Relaxed structures: GaIn6P7

The amount of Ge in GaIn6P7 was varied, by putting it in place of one In atom (site 2 of 6) in cells of 42 and 14 atoms. In each cell the atoms and the lattice relaxed.

Ge substituting for In (site 2 of 6) in GaIn6P7 (R3m), 5.56% Ge, relaxed in PBEsol:
42
Lattice="0 -7.1215 -0.0022 -6.1719 -3.5607 -0.0011 0 2.3665 -23.4251" pbc="T T T"
P -6.159 -8.319 -20.955
P -4.115 -4.737 -20.956
P -2.07 -1.198 -20.953
In -4.115 -7.118 -20.07
In -2.051 -3.569 -20.068
In -0.007 -0.009 -20.067
P -4.115 -7.123 -17.536
P -2.053 -3.567 -17.534
P -0.004 -0.006 -17.533
In -4.115 -2.381 -16.659
In -6.171 -5.94 -16.649
In -2.058 -5.94 -16.649
P -6.17 -5.937 -14.114
P -2.059 -5.937 -14.114
P -4.115 -2.379 -14.12
In -6.17 -8.313 -13.24
In -4.115 -4.75 -13.227
In -2.059 -1.192 -13.238
P -6.171 -8.312 -10.691
P -4.115 -4.752 -10.673
P -2.058 -1.191 -10.689
Ga -4.115 -7.133 -10.037
Ga -2.051 -3.562 -10.037
Ga -0.006 -0.002 -10.036
P -4.115 -7.145 -7.659
P -2.041 -3.557 -7.66
P -0.016 0.004 -7.659
In -6.15 -5.927 -6.81
In -2.079 -5.927 -6.81
In -4.115 -2.407 -6.81
P -6.086 -5.885 -4.24
P -2.143 -5.885 -4.24
P -4.115 -2.476 -4.239
Ge -4.115 -4.749 -3.461
In 0 -4.751 -3.41
In -2.057 -1.19 -3.409
P -4.115 -4.743 -1.061
P 0 -4.746 -0.893
P -2.057 -1.185 -0.892
In -4.115 -7.101 -0.065
In -6.156 -3.568 -0.062
In -2.073 -3.568 -0.062

Ge substituting for In (site 2 of 6) in GaIn6P7 (R3m), 16.7% Ge, relaxed in PBEsol:
14
Lattice="2.0596 3.5673 0 2.0596 -3.5673 0 -2.0596 -1.1891 -22.9744" pbc="T T T"
P 2.06 -1.189 -20.661
In 0 0 -19.778
P 0 0 -17.244
In 0 -2.378 -16.365
P 0 -2.378 -13.83
In 2.06 -1.189 -12.952
P 2.06 -1.189 -10.401
Ga 0 0 -9.749
P 0 0 -7.378
In 2.06 1.189 -6.534
P 2.06 1.189 -3.963
Ge 2.06 -1.189 -3.434
P 2.06 -1.189 -1.079
In 0 0 -0.221
